Fe5Ni3 (Cmmm)

The starting structure is that of Fe (Im-3m), with 3/8 of the Fe replaced by Ni in one ordered arrangement.

We optimised the atoms and lattice with plane-wave LDA in VASP, keeping the symmetry. We then ran r2SCAN (VASP) on the result. For comparison we relaxed it with the machine-learned potential SevenNet-l3i5.

Computing times, on virtual CPUs of a shared server
Method | k-points | One run
LDA (VASP) | 8×8×15 | 1.9 min on 16 CPUs
r2SCAN (VASP) | 8×8×15 | 12 min on 16 CPUs
SevenNet-l3i5 | n/a | under 1 s on 1 CPU
One run is the wall time to compute the 8-atom cell from scratch, at fixed geometry with those k-points, plus any analysis of its bands, orbitals and charges, which differs between methods.

The density of states is a broadened average over interpolated bands, and can be 20% or more from the value at the Fermi level itself. The spins were started parallel, and another order may lie lower.

The crystal is orthorhombic, Cmmm (No. 65), with a = 4.813 Å, b = 13.963 Å, c = 2.404 Å. Its sites are Fe 8q (0.247, 0.1235, 1/2), 2a (0, 0, 0); Ni 4i (0, 0.2507, 0), 2b (0, 1/2, 0).

Formation energy (eV/atom): SevenNet-l3i5 gives −0.038
Spin moment per atom (μB): r2SCAN gives 1.88
Volume per atom (Å³): SevenNet-l3i5 gives 11.36
Bulk modulus (GPa): SevenNet-l3i5 gives 142
Density of states at E_F (states/eV per atom): r2SCAN gives 0.71

The force field EAM has no result, as it relaxes the parent to another structure.

A sample of this composition has been made, with a cell that fits Fm-3m (Kądziołka-Gaweł et al., 2008).

At 0 K, SevenNet-l3i5 finds no imaginary vibration in a supercell of 32 atoms.